Pt7Ag2 (P-31m)

The starting structure is a calculated one from the Alexandria database (agm003266617).

Our DFT code relaxed the cell in r2SCAN, with our DFT code's soft PAW datasets, plane waves to 500 eV, Gaussian smearing of 0.1 eV. That geometry also served for the hybrid HSE06 (our DFT code). A copy was also relaxed with PBEsol (our DFT code) and the machine-learned potential PET-MAD-S 1.6.

Computing times, on virtual CPUs of a shared AMD EPYC server
Method | k-points | One run
r2SCAN (our DFT code) | 8×8×5 | 71 s on 1 CPU
r2SCAN (VASP) | 8×8×5 | not given
PBEsol (our DFT code) | 8×8×5 | 39 s on 1 CPU
r2SCAN+SOC (our DFT code) | 8×8×5 | 88 s on 2 CPUs
SCAN+rVV10 (VASP) | 8×8×5 | not given
HSE06 (our DFT code) | 8×8×5 | 1.9 min on 8 CPUs
HSEsol (our DFT code) | 8×8×5 | 73 s on 8 CPUs
PET-MAD-S 1.6 | n/a | under 1 s on 1 CPU
One run is the wall time to compute the 9-atom cell from scratch, at fixed geometry with those k-points, plus any analysis of its bands, orbitals and charges, which differs between methods.

HSE06 tends to make a metal's bands too wide and its moments too large, so a GGA is often nearer to measurement. The density of states is a broadened average over interpolated bands, and can be 20% or more from the value at the Fermi level itself.

data_Pt7Ag2
_symmetry_space_group_name_H-M 'P-31m'
_symmetry_Int_Tables_number 162
_cell_length_a 4.819
_cell_length_b 4.819
_cell_length_c 6.977
_cell_angle_alpha 90
_cell_angle_beta 90
_cell_angle_gamma 120
loop_
_atom_site_label
_atom_site_fract_x
_atom_site_fract_y
_atom_site_fract_z
Ag1 0.3333 0.6667 0
Pt1 0 0 0
Pt2 0 0.3298 0.6669

Property | Method and value
Formation energy (eV/atom) | r2SCAN gives −0.001, PBEsol gives 0.015, PET-MAD-S 1.6 gives −0.013
Volume per atom (Å³) | r2SCAN gives 15.59, PBEsol gives 15.27, PET-MAD-S 1.6 gives 15.76
Bulk modulus (GPa) | PBEsol gives 245, PET-MAD-S 1.6 gives 197
Density of states at E_F (states/eV per atom) | r2SCAN gives 1.07, HSE06 gives 0.81, PBEsol gives 1.17
Shear modulus (GPa) | PBEsol gives 74, PET-MAD-S 1.6 gives 50
Debye temperature from elasticity (K) | PBEsol gives 267, PET-MAD-S 1.6 gives 219
Highest phonon at Γ (cm⁻¹) | PBEsol gives 195, PET-MAD-S 1.6 gives 184

It has no band gap in r2SCAN, and the states at the Fermi level are mainly Pt d. It has none in HSE06 or HSEsol either.

At 0 K, PBEsol finds no imaginary vibration at the zone centre.